Relaxed structures: Sr4BiTe2Br

In Sr4BiTe2Br, every Sr atom was replaced by Ca or Ba. Each began in the structure of Sr4BiTe2Br, and the atoms and the lattice relaxed within its symmetry.

Sr4BiTe2Br (I4/mmm), relaxed in optB88-vdW (VASP):
{"group": "I4/mmm", "cell": {"a": 6.647, "c": 13.408}, "sites": [["Bi", "2a", 0, 0, 0], ["Br", "2b", 0, 0, 0.5], ["Sr", "4c", 0, 0.5, 0], ["Sr", "4e", 0, 0, 0.2432], ["Te", "4d", 0, 0.5, 0.25]]}

Sr4BiTe2Br (I4/mmm), relaxed in GAM (VASP):
{"group": "I4/mmm", "cell": {"a": 6.807, "c": 13.807}, "sites": [["Bi", "2a", 0, 0, 0], ["Br", "2b", 0, 0, 0.5], ["Sr", "4c", 0, 0.5, 0], ["Sr", "4e", 0, 0, 0.2407], ["Te", "4d", 0, 0.5, 0.25]]}

Sr4BiTe2Br (I4/mmm), relaxed in HSEsol (our DFT code):
{"group": "I4/mmm", "cell": {"a": 6.589, "c": 13.311}, "sites": [["Bi", "2a", 0, 0, 0], ["Br", "2b", 0, 0, 0.5], ["Sr", "4c", 0, 0.5, 0], ["Sr", "4e", 0, 0, 0.2429], ["Te", "4d", 0, 0.5, 0.25]]}

Sr4BiTe2Br (I4/mmm), relaxed in PBEsol+D3 (SIESTA):
{"group": "I4/mmm", "cell": {"a": 6.542, "c": 13.164}, "sites": [["Bi", "2a", 0, 0, 0], ["Br", "2b", 0, 0, 0.5], ["Sr", "4c", 0, 0.5, 0], ["Sr", "4e", 0, 0, 0.2451], ["Te", "4d", 0, 0.5, 0.25]]}

Ca4BiTe2Br (I4/mmm), relaxed in optB88-vdW (VASP):
{"group": "I4/mmm", "cell": {"a": 6.32, "c": 12.777}, "sites": [["Bi", "2a", 0, 0, 0], ["Br", "2b", 0, 0, 0.5], ["Ca", "4c", 0, 0.5, 0], ["Ca", "4e", 0, 0, 0.2424], ["Te", "4d", 0, 0.5, 0.25]]}

Ca4BiTe2Br (I4/mmm), relaxed in GAM (VASP):
{"group": "I4/mmm", "cell": {"a": 6.472, "c": 13.162}, "sites": [["Bi", "2a", 0, 0, 0], ["Br", "2b", 0, 0, 0.5], ["Ca", "4c", 0, 0.5, 0], ["Ca", "4e", 0, 0, 0.2401], ["Te", "4d", 0, 0.5, 0.25]]}

Ca4BiTe2Br (I4/mmm), relaxed in HSEsol (our DFT code):
{"group": "I4/mmm", "cell": {"a": 6.277, "c": 12.715}, "sites": [["Bi", "2a", 0, 0, 0], ["Br", "2b", 0, 0, 0.5], ["Ca", "4c", 0, 0.5, 0], ["Ca", "4e", 0, 0, 0.2421], ["Te", "4d", 0, 0.5, 0.25]]}

Ca4BiTe2Br (I4/mmm), relaxed in PBEsol+D3 (SIESTA):
{"group": "I4/mmm", "cell": {"a": 6.232, "c": 12.543}, "sites": [["Bi", "2a", 0, 0, 0], ["Br", "2b", 0, 0, 0.5], ["Ca", "4c", 0, 0.5, 0], ["Ca", "4e", 0, 0, 0.2453], ["Te", "4d", 0, 0.5, 0.25]]}

Ba4BiTe2Br (I4/mmm), relaxed in optB88-vdW (VASP):
{"group": "I4/mmm", "cell": {"a": 6.987, "c": 14.035}, "sites": [["Ba", "4c", 0, 0.5, 0], ["Ba", "4e", 0, 0, 0.2446], ["Bi", "2a", 0, 0, 0], ["Br", "2b", 0, 0, 0.5], ["Te", "4d", 0, 0.5, 0.25]]}

Ba4BiTe2Br (I4/mmm), relaxed in GAM (VASP):
{"group": "I4/mmm", "cell": {"a": 7.174, "c": 14.467}, "sites": [["Ba", "4c", 0, 0.5, 0], ["Ba", "4e", 0, 0, 0.2419], ["Bi", "2a", 0, 0, 0], ["Br", "2b", 0, 0, 0.5], ["Te", "4d", 0, 0.5, 0.25]]}

Ba4BiTe2Br (I4/mmm), relaxed in r2SCAN+D4 (our DFT code):
{"group": "I4/mmm", "cell": {"a": 7.006, "c": 14.094}, "sites": [["Ba", "4c", 0, 0.5, 0], ["Ba", "4e", 0, 0, 0.2436], ["Bi", "2a", 0, 0, 0], ["Br", "2b", 0, 0, 0.5], ["Te", "4d", 0, 0.5, 0.25]]}

Ba4BiTe2Br (I4/mmm), relaxed in HSEsol (our DFT code):
{"group": "I4/mmm", "cell": {"a": 6.934, "c": 13.943}, "sites": [["Ba", "4c", 0, 0.5, 0], ["Ba", "4e", 0, 0, 0.2441], ["Bi", "2a", 0, 0, 0], ["Br", "2b", 0, 0, 0.5], ["Te", "4d", 0, 0.5, 0.25]]}

Ba4BiTe2Br (I4/mmm), relaxed in PBEsol+D3 (SIESTA):
{"group": "I4/mmm", "cell": {"a": 6.868, "c": 13.78}, "sites": [["Ba", "4c", 0, 0.5, 0], ["Ba", "4e", 0, 0, 0.2459], ["Bi", "2a", 0, 0, 0], ["Br", "2b", 0, 0, 0.5], ["Te", "4d", 0, 0.5, 0.25]]}

Ba4BiTe2Br (I4/mmm), held on the lattice of Sr4BiTe2Br, relaxed in HSE06 (our DFT code):
{"group": "I4/mmm", "cell": {"a": 6.666, "c": 13.507}, "sites": [["Ba", "4c", 0, 0.5, 0], ["Ba", "4e", 0, 0, 0.2483], ["Bi", "2a", 0, 0, 0], ["Br", "2b", 0, 0, 0.5], ["Te", "4d", 0, 0.5, 0.25]]}

Ba4BiTe2Br (I4/mmm), held on the lattice of Sr4BiTe2Br, relaxed in PBEsol (our DFT code):
{"group": "I4/mmm", "cell": {"a": 6.58, "c": 13.267}, "sites": [["Ba", "4c", 0, 0.5, 0], ["Ba", "4e", 0, 0, 0.251], ["Bi", "2a", 0, 0, 0], ["Br", "2b", 0, 0, 0.5], ["Te", "4d", 0, 0.5, 0.25]]}

Ba4BiTe2Br (I4/mmm), held on the lattice of Sr4BiTe2Br, relaxed in r2SCAN (our DFT code):
{"group": "I4/mmm", "cell": {"a": 6.671, "c": 13.497}, "sites": [["Ba", "4c", 0, 0.5, 0], ["Ba", "4e", 0, 0, 0.2489], ["Bi", "2a", 0, 0, 0], ["Br", "2b", 0, 0, 0.5], ["Te", "4d", 0, 0.5, 0.25]]}

Ba4BiTe2Br (I4/mmm), held on the lattice of Sr4BiTe2Br, relaxed in optB88-vdW (VASP):
{"group": "I4/mmm", "cell": {"a": 6.647, "c": 13.408}, "sites": [["Ba", "4c", 0, 0.5, 0], ["Ba", "4e", 0, 0, 0.25], ["Bi", "2a", 0, 0, 0], ["Br", "2b", 0, 0, 0.5], ["Te", "4d", 0, 0.5, 0.25]]}

Ba4BiTe2Br (I4/mmm), held on the lattice of Sr4BiTe2Br, relaxed in GAM (VASP):
{"group": "I4/mmm", "cell": {"a": 6.808, "c": 13.806}, "sites": [["Ba", "4c", 0, 0.5, 0], ["Ba", "4e", 0, 0, 0.2481], ["Bi", "2a", 0, 0, 0], ["Br", "2b", 0, 0, 0.5], ["Te", "4d", 0, 0.5, 0.25]]}

Ba4BiTe2Br (I4/mmm), held on the lattice of Sr4BiTe2Br, relaxed in r2SCAN+D4 (our DFT code):
{"group": "I4/mmm", "cell": {"a": 6.647, "c": 13.431}, "sites": [["Ba", "4c", 0, 0.5, 0], ["Ba", "4e", 0, 0, 0.2494], ["Bi", "2a", 0, 0, 0], ["Br", "2b", 0, 0, 0.5], ["Te", "4d", 0, 0.5, 0.25]]}

Ba4BiTe2Br (I4/mmm), held on the lattice of Sr4BiTe2Br, relaxed in HSEsol (our DFT code):
{"group": "I4/mmm", "cell": {"a": 6.59, "c": 13.312}, "sites": [["Ba", "4c", 0, 0.5, 0], ["Ba", "4e", 0, 0, 0.2497], ["Bi", "2a", 0, 0, 0], ["Br", "2b", 0, 0, 0.5], ["Te", "4d", 0, 0.5, 0.25]]}

Ba4BiTe2Br (I4/mmm), held on the lattice of Sr4BiTe2Br, relaxed in PBEsol+D3 (SIESTA):
{"group": "I4/mmm", "cell": {"a": 6.542, "c": 13.164}, "sites": [["Ba", "4c", 0, 0.5, 0], ["Ba", "4e", 0, 0, 0.2514], ["Bi", "2a", 0, 0, 0], ["Br", "2b", 0, 0, 0.5], ["Te", "4d", 0, 0.5, 0.25]]}
